Relaxed structures: MoPd5

One point defect at a time was put into MoPd5: Mo vacancy; Pd-on-Mo antisite; Pd vacancy (site 2 of 3). The perfect cell has 36 atoms. Its lattice was held, and the atoms relaxed.

MoPd5 (Cmmm), relaxed in r2SCAN+D3(BJ)-ATM:
{"group": "Cmmm", "cell": {"a": 3.913, "b": 11.62, "c": 3.899}, "sites": [["Mo", "2a", 0, 0, 0], ["Pd", "2c", 0, 0.5, 0.5], ["Pd", "4i", 0, 0.3404, 0], ["Pd", "4j", 0, 0.1631, 0.5]]}

A neutral Mo vacancy in MoPd5 (Cmmm), 36-atom cell, relaxed in r2SCAN:
{"group": "Cmmm", "cell": {"a": 11.656, "b": 11.765, "c": 7.821}, "sites": [["Mo", "2d", 0, 0, 0.5], ["Mo", "4i", 0, 0.3275, 0], ["Mo", "4j", 0, 0.3281, 0.5], ["Pd", "4g", 0.1609, 0.5, 0], ["Pd", "4h", 0.1585, 0.5, 0.5], ["Pd", "4l", 0, 0.5, 0.249], ["Pd", "8n", 0, 0.1677, 0.2539], ["Pd", "8o", 0.1627, 0, 0.2526], ["Pd", "8p", 0.1585, 0.1664, 0], ["Pd", "8q", 0.1621, 0.1669, 0.5], ["Pd", "16r", 0.163, 0.3338, 0.2485]]}

A neutral Mo vacancy in MoPd5 (Cmmm), 36-atom cell, relaxed in PBEsol:
{"group": "Cmmm", "cell": {"a": 11.568, "b": 11.673, "c": 7.771}, "sites": [["Mo", "2d", 0, 0, 0.5], ["Mo", "4i", 0, 0.3279, 0], ["Mo", "4j", 0, 0.3287, 0.5], ["Pd", "4g", 0.1611, 0.5, 0], ["Pd", "4h", 0.1597, 0.5, 0.5], ["Pd", "4l", 0, 0.5, 0.2499], ["Pd", "8n", 0, 0.1675, 0.2531], ["Pd", "8o", 0.1632, 0, 0.2518], ["Pd", "8p", 0.1594, 0.1659, 0], ["Pd", "8q", 0.1624, 0.1667, 0.5], ["Pd", "16r", 0.1635, 0.3336, 0.2485]]}

A neutral Mo vacancy in MoPd5 (Cmmm), 36-atom cell, relaxed in r2SCAN+D3(BJ)-ATM:
{"group": "Cmmm", "cell": {"a": 11.62, "b": 11.738, "c": 7.797}, "sites": [["Mo", "2d", 0, 0, 0.5], ["Mo", "4i", 0, 0.3275, 0], ["Mo", "4j", 0, 0.3283, 0.5], ["Pd", "4g", 0.161, 0.5, 0], ["Pd", "4h", 0.1588, 0.5, 0.5], ["Pd", "4l", 0, 0.5, 0.2492], ["Pd", "8n", 0, 0.1676, 0.2536], ["Pd", "8o", 0.1627, 0, 0.2523], ["Pd", "8p", 0.1587, 0.1661, 0], ["Pd", "8q", 0.1623, 0.1669, 0.5], ["Pd", "16r", 0.1632, 0.3338, 0.2484]]}

A neutral Pd-on-Mo antisite in MoPd5 (Cmmm), 36-atom cell, relaxed in r2SCAN:
{"group": "Cmmm", "cell": {"a": 11.656, "b": 11.765, "c": 7.821}, "sites": [["Mo", "2d", 0, 0, 0.5], ["Mo", "4i", 0, 0.3302, 0], ["Mo", "4j", 0, 0.3293, 0.5], ["Pd", "2a", 0, 0, 0], ["Pd", "4g", 0.1609, 0.5, 0], ["Pd", "4h", 0.1578, 0.5, 0.5], ["Pd", "4l", 0, 0.5, 0.2475], ["Pd", "8n", 0, 0.1696, 0.2555], ["Pd", "8o", 0.1644, 0, 0.2552], ["Pd", "8p", 0.1613, 0.1696, 0], ["Pd", "8q", 0.1619, 0.1669, 0.5], ["Pd", "16r", 0.1629, 0.3343, 0.2503]]}

A neutral Pd-on-Mo antisite in MoPd5 (Cmmm), 36-atom cell, relaxed in PBEsol:
{"group": "Cmmm", "cell": {"a": 11.568, "b": 11.673, "c": 7.771}, "sites": [["Mo", "2d", 0, 0, 0.5], ["Mo", "4i", 0, 0.3306, 0], ["Mo", "4j", 0, 0.3296, 0.5], ["Pd", "2a", 0, 0, 0], ["Pd", "4g", 0.1611, 0.5, 0], ["Pd", "4h", 0.159, 0.5, 0.5], ["Pd", "4l", 0, 0.5, 0.2483], ["Pd", "8n", 0, 0.1694, 0.255], ["Pd", "8o", 0.1648, 0, 0.2542], ["Pd", "8p", 0.1619, 0.169, 0], ["Pd", "8q", 0.1621, 0.1667, 0.5], ["Pd", "16r", 0.1633, 0.3341, 0.2502]]}

A neutral Pd-on-Mo antisite in MoPd5 (Cmmm), 36-atom cell, relaxed in r2SCAN+D3(BJ)-ATM:
{"group": "Cmmm", "cell": {"a": 11.62, "b": 11.738, "c": 7.797}, "sites": [["Mo", "2d", 0, 0, 0.5], ["Mo", "4i", 0, 0.3302, 0], ["Mo", "4j", 0, 0.3294, 0.5], ["Pd", "2a", 0, 0, 0], ["Pd", "4g", 0.1612, 0.5, 0], ["Pd", "4h", 0.158, 0.5, 0.5], ["Pd", "4l", 0, 0.5, 0.2475], ["Pd", "8n", 0, 0.1696, 0.2553], ["Pd", "8o", 0.1645, 0, 0.2551], ["Pd", "8p", 0.1615, 0.1695, 0], ["Pd", "8q", 0.1621, 0.1669, 0.5], ["Pd", "16r", 0.163, 0.3343, 0.2502]]}

A neutral Pd vacancy (site 2 of 3) in MoPd5 (Cmmm), 36-atom cell, relaxed in r2SCAN:
{"group": "Amm2", "cell": {"a": 7.821, "b": 11.765, "c": 11.656}, "sites": [["Mo", "2a", 0, 0, 0.3349], ["Mo", "2b", 0.5, 0, 0.3355], ["Mo", "4d", 0, 0.1673, 0.8338], ["Mo", "4e", 0.5, 0.1687, 0.8322], ["Pd", "2a", 0, 0, 0.9949], ["Pd", "2b", 0.5, 0, 0.6786], ["Pd", "2b", 0.5, 0, 0.9856], ["Pd", "4c", 0.232, 0, 0.8276], ["Pd", "4c", 0.2452, 0, 0.4992], ["Pd", "4c", 0.2522, 0, 0.1708], ["Pd", "4d", 0, 0.1658, 0.1746], ["Pd", "4d", 0, 0.169, 0.4924], ["Pd", "4e", 0.5, 0.1648, 0.4952], ["Pd", "4e", 0.5, 0.1668, 0.1731], ["Pd", "8f", 0.2435, 0.1655, 0.6704], ["Pd", "8f", 0.2522, 0.1655, 0.9955], ["Pd", "8f", 0.2523, 0.1662, 0.3339]]}

A neutral Pd vacancy (site 2 of 3) in MoPd5 (Cmmm), 36-atom cell, relaxed in PBEsol:
{"group": "Amm2", "cell": {"a": 7.771, "b": 11.673, "c": 11.568}, "sites": [["Mo", "2a", 0, 0, 0.335], ["Mo", "2b", 0.5, 0, 0.3353], ["Mo", "4d", 0, 0.1673, 0.8335], ["Mo", "4e", 0.5, 0.1677, 0.8324], ["Pd", "2a", 0, 0, 0.9946], ["Pd", "2b", 0.5, 0, 0.6768], ["Pd", "2b", 0.5, 0, 0.9879], ["Pd", "4c", 0.2354, 0, 0.8285], ["Pd", "4c", 0.2458, 0, 0.4994], ["Pd", "4c", 0.252, 0, 0.1703], ["Pd", "4d", 0, 0.1659, 0.1738], ["Pd", "4d", 0, 0.1685, 0.493], ["Pd", "4e", 0.5, 0.1653, 0.4953], ["Pd", "4e", 0.5, 0.1671, 0.1728], ["Pd", "8f", 0.2436, 0.1653, 0.6699], ["Pd", "8f", 0.2516, 0.1657, 0.9962], ["Pd", "8f", 0.2519, 0.1664, 0.3337]]}

A neutral Pd vacancy (site 2 of 3) in MoPd5 (Cmmm), 36-atom cell, relaxed in r2SCAN+D3(BJ)-ATM:
{"group": "Amm2", "cell": {"a": 7.797, "b": 11.738, "c": 11.62}, "sites": [["Mo", "2a", 0, 0, 0.3349], ["Mo", "2b", 0.5, 0, 0.3356], ["Mo", "4d", 0, 0.1672, 0.8336], ["Mo", "4e", 0.5, 0.1687, 0.8323], ["Pd", "2a", 0, 0, 0.9951], ["Pd", "2b", 0.5, 0, 0.6783], ["Pd", "2b", 0.5, 0, 0.9859], ["Pd", "4c", 0.2322, 0, 0.8275], ["Pd", "4c", 0.2448, 0, 0.4996], ["Pd", "4c", 0.2524, 0, 0.1706], ["Pd", "4d", 0, 0.1657, 0.1743], ["Pd", "4d", 0, 0.1689, 0.4928], ["Pd", "4e", 0.5, 0.1647, 0.4955], ["Pd", "4e", 0.5, 0.167, 0.1728], ["Pd", "8f", 0.2433, 0.1654, 0.6702], ["Pd", "8f", 0.2522, 0.1655, 0.9956], ["Pd", "8f", 0.2523, 0.1662, 0.3339]]}
